Trigonal Ir3Rh3Pt from first principles

The starting structure is a calculated one from the Alexandria database (agm003541343).

Structure relaxed by r2SCAN in our DFT code. Also run on that structure: the hybrid HSE06 (our DFT code). Relaxed separately: PBEsol (our DFT code) and the machine-learned potential MACE-MPA-0.

Computing times, on virtual CPUs of a shared AMD EPYC server
Method | k-points | One run
r2SCAN (our DFT code) | 5×5×5 | 66 s on 1 CPU
r2SCAN (VASP) | 5×5×5 | not given
PBEsol (our DFT code) | 5×5×5 | 28 s on 1 CPU
r2SCAN+SOC (our DFT code) | 5×5×5 | 2.7 min on 8 CPUs
HSE06 (our DFT code) | 5×5×5 | 95 s on 8 CPUs
MACE-MPA-0 | n/a | under 1 s on 1 CPU
One run is the wall time to compute the 14-atom cell from scratch, at fixed geometry with those k-points, plus any analysis of its bands, orbitals and charges, which differs between methods.

HSE06 tends to make a metal's bands too wide and its moments too large, so a GGA is often nearer to measurement. The density of states is a broadened average over interpolated bands, and can be 20% or more from the value at the Fermi level itself.

Trigonal, R-3 (No. 148, hexagonal axes), with a = 7.178 Å, c = 13.308 Å
Rh 18f (0.0964, 0.4737, 0.0840)
Ir 18f (0.2369, 0.1883, 0.0821)
Pt 6c (0, 0, 0.2492)

Property | Method and value
Formation energy (eV/atom) | r2SCAN gives −0.007, PBEsol gives −0.008, MACE-MPA-0 gives −0.003
Volume per atom (Å³) | r2SCAN gives 14.14, PBEsol gives 13.94, MACE-MPA-0 gives 14.39
Bulk modulus (GPa) | PBEsol gives 333, MACE-MPA-0 gives 337
Density of states within 0.4 eV of E_F (states/eV per atom) | r2SCAN gives 1.14, HSE06 gives 0.83, PBEsol gives 1.17
Shear modulus (GPa) | PBEsol gives 190, MACE-MPA-0 gives 167
Debye temperature from elasticity (K) | PBEsol gives 442, MACE-MPA-0 gives 418
Highest phonon at Γ (cm⁻¹) | PBEsol gives 232, MACE-MPA-0 gives 218

It has no band gap in r2SCAN, and the states at the Fermi level are mainly Rh d and Ir d. It has none in HSE06 either.

At 0 K, PBEsol finds no imaginary vibration at the zone centre.